Orthorhombic Lu2Ga2P2SbAs from first principles

This crystal was derived from InGaPAs (Pmm2; itself made from GaAs by substitution) by making a 1 + 1 superlattice of As and Sb (001) planes ({001} on the underlying tetragonal axes), then replacing In by Lu.

Method
VASP relaxed the cell in PBE, with PBE PAW potentials (P, Ga_d, As, Sb, Lu_3), a 450 eV cutoff, Gaussian smearing of 0.1 eV. A copy was also relaxed with the machine-learned potential SevenNet-0.

Computing times, on virtual CPUs of a shared server
Method | k-points | One run
PBE (VASP) | 9×8×3 | 4.7 min on 1 CPU
SevenNet-0 | n/a | under 1 s on 1 CPU
One run is the wall time to compute the 8-atom cell from scratch, at fixed geometry with those k-points, plus any analysis of its bands, orbitals and charges, which differs between methods.

The density of states is a broadened average over interpolated bands, and can be 20% or more from the value at the Fermi level itself. The formation energy's elemental references include orthorhombic P.

Structure
The crystal is orthorhombic (Pmm2). Its primitive cell in extended XYZ format, in Å:
8
Lattice="4.1219 0 0 0 4.318 0 0 0 12.607" pbc="T T T"
P 2.061 0 1.312
P 2.061 0 7.86
Ga 0 0 12.578
Ga 0 0 6.538
Sb 0 2.159 4.956
As 0 2.159 11.207
Lu 2.061 2.159 2.86
Lu 2.061 2.159 9.422

Properties
Property | Method and value
Formation energy (eV/atom) | PBE gives −0.472, SevenNet-0 gives −0.505
Volume per atom (Å³) | PBE gives 28.05, SevenNet-0 gives 27.81
Density of states at E_F (states/eV per atom) | PBE gives 0.16

It has no band gap in PBE, and the states at the Fermi level are mainly Lu d and Sb p.

Stability
At 0 K, SevenNet-0 finds almost no stiffness against one strain.